Relaxed structures: Sn

In pure Sn, one Sn atom in 32 was replaced by Cr, Zn or W. All runs used one cell of 32 atoms, in which the atoms and the lattice relaxed.

Cr substituting for Sn in Sn (Fd-3m), 1 in 32, spin-polarized, relaxed in r2SCAN:
{"group": "I-43m", "cell": {"a": 13.097}, "sites": [["Cr", "2a", 0, 0, 0], ["Sn", "6b", 0, 0, 0.5], ["Sn", "8c", 0.1198, 0.1198, 0.8802], ["Sn", "24g", 0.0021, 0.2489, 0.7511], ["Sn", "24g", 0.125, 0.125, 0.3738]]}

Cr substituting for Sn in Sn (Fd-3m), 1 in 32, spin-polarized, relaxed in PBEsol:
{"group": "I-43m", "cell": {"a": 13.029}, "sites": [["Cr", "2a", 0, 0, 0], ["Sn", "6b", 0, 0, 0.5], ["Sn", "8c", 0.1176, 0.1176, 0.8824], ["Sn", "24g", 0.0028, 0.2485, 0.7515], ["Sn", "24g", 0.1251, 0.1251, 0.3736]]}

Cr substituting for Sn in Sn (Fd-3m), 1 in 32, spin-polarized, relaxed in r2SCAN+rVV10:
{"group": "I-43m", "cell": {"a": 13.027}, "sites": [["Cr", "2a", 0, 0, 0], ["Sn", "6b", 0, 0, 0.5], ["Sn", "8c", 0.1196, 0.1196, 0.8804], ["Sn", "24g", 0.0022, 0.2489, 0.7511], ["Sn", "24g", 0.125, 0.125, 0.3738]]}

Cr substituting for Sn in Sn (Fd-3m), 1 in 32, spin-polarized, relaxed in HSE06:
{"group": "I-43m", "cell": {"a": 13.088}, "sites": [["Cr", "2a", 0, 0, 0], ["Sn", "6b", 0, 0, 0.5], ["Sn", "8c", 0.1211, 0.1211, 0.8789], ["Sn", "24g", 0.0017, 0.2492, 0.7508], ["Sn", "24g", 0.1249, 0.1249, 0.3739]]}

Cr substituting for Sn in Sn (Fd-3m), 1 in 32, spin-polarized, relaxed in HISS:
{"group": "I-43m", "cell": {"a": 13.006}, "sites": [["Cr", "2a", 0, 0, 0], ["Sn", "6b", 0, 0, 0.5], ["Sn", "8c", 0.1225, 0.1225, 0.8775], ["Sn", "24g", 0.0011, 0.2495, 0.7505], ["Sn", "24g", 0.1249, 0.1249, 0.3742]]}

Zn substituting for Sn in Sn (Fd-3m), 1 in 32, relaxed in r2SCAN:
{"group": "I-43m", "cell": {"a": 13.061}, "sites": [["Sn", "6b", 0, 0, 0.5], ["Sn", "8c", 0.1155, 0.1155, 0.8845], ["Sn", "24g", 0.0035, 0.2476, 0.7524], ["Sn", "24g", 0.1255, 0.1255, 0.3736], ["Zn", "2a", 0, 0, 0]]}

Zn substituting for Sn in Sn (Fd-3m), 1 in 32, relaxed in PBEsol:
{"group": "I-43m", "cell": {"a": 13.006}, "sites": [["Sn", "6b", 0, 0, 0.5], ["Sn", "8c", 0.1151, 0.1151, 0.8849], ["Sn", "24g", 0.0038, 0.2475, 0.7525], ["Sn", "24g", 0.1254, 0.1254, 0.3734], ["Zn", "2a", 0, 0, 0]]}

Zn substituting for Sn in Sn (Fd-3m), 1 in 32, relaxed in r2SCAN+rVV10:
{"group": "I-43m", "cell": {"a": 12.992}, "sites": [["Sn", "6b", 0, 0, 0.5], ["Sn", "8c", 0.1153, 0.1153, 0.8847], ["Sn", "24g", 0.0037, 0.2476, 0.7524], ["Sn", "24g", 0.1255, 0.1255, 0.3736], ["Zn", "2a", 0, 0, 0]]}

Zn substituting for Sn in Sn (Fd-3m), 1 in 32, relaxed in HSE06:
{"group": "I-43m", "cell": {"a": 13.052}, "sites": [["Sn", "6b", 0, 0, 0.5], ["Sn", "8c", 0.1165, 0.1165, 0.8835], ["Sn", "24g", 0.0034, 0.2479, 0.7521], ["Sn", "24g", 0.1253, 0.1253, 0.3736], ["Zn", "2a", 0, 0, 0]]}

Zn substituting for Sn in Sn (Fd-3m), 1 in 32, relaxed in HISS:
{"group": "I-43m", "cell": {"a": 12.965}, "sites": [["Sn", "6b", 0, 0, 0.5], ["Sn", "8c", 0.1167, 0.1167, 0.8833], ["Sn", "24g", 0.0031, 0.248, 0.752], ["Sn", "24g", 0.1253, 0.1253, 0.3737], ["Zn", "2a", 0, 0, 0]]}

W substituting for Sn in Sn (Fd-3m), 1 in 32, relaxed in r2SCAN:
{"group": "I-43m", "cell": {"a": 13.086}, "sites": [["Sn", "6b", 0, 0, 0.5], ["Sn", "8c", 0.1175, 0.1175, 0.8825], ["Sn", "24g", 0.0015, 0.2488, 0.7512], ["Sn", "24g", 0.1253, 0.1253, 0.3742], ["W", "2a", 0, 0, 0]]}

W substituting for Sn in Sn (Fd-3m), 1 in 32, relaxed in PBEsol:
{"group": "I-43m", "cell": {"a": 13.031}, "sites": [["Sn", "6b", 0, 0, 0.5], ["Sn", "8c", 0.1169, 0.1169, 0.8831], ["Sn", "24g", 0.0019, 0.2487, 0.7513], ["Sn", "24g", 0.1253, 0.1253, 0.374], ["W", "2a", 0, 0, 0]]}

W substituting for Sn in Sn (Fd-3m), 1 in 32, relaxed in r2SCAN+rVV10:
{"group": "I-43m", "cell": {"a": 13.017}, "sites": [["Sn", "6b", 0, 0, 0.5], ["Sn", "8c", 0.1175, 0.1175, 0.8825], ["Sn", "24g", 0.0017, 0.2488, 0.7512], ["Sn", "24g", 0.1253, 0.1253, 0.3741], ["W", "2a", 0, 0, 0]]}

W substituting for Sn in Sn (Fd-3m), 1 in 32, relaxed in HSE06:
{"group": "I-43m", "cell": {"a": 13.064}, "sites": [["Sn", "6b", 0, 0, 0.5], ["Sn", "8c", 0.1175, 0.1175, 0.8825], ["Sn", "24g", 0.0013, 0.2488, 0.7512], ["Sn", "24g", 0.1253, 0.1253, 0.3742], ["W", "2a", 0, 0, 0]]}

W substituting for Sn in Sn (Fd-3m), 1 in 32, relaxed in HISS:
{"group": "I-43m", "cell": {"a": 12.979}, "sites": [["Sn", "6b", 0, 0, 0.5], ["Sn", "8c", 0.1182, 0.1182, 0.8818], ["Sn", "24g", 0.0012, 0.249, 0.751], ["Sn", "24g", 0.1253, 0.1253, 0.3742], ["W", "2a", 0, 0, 0]]}
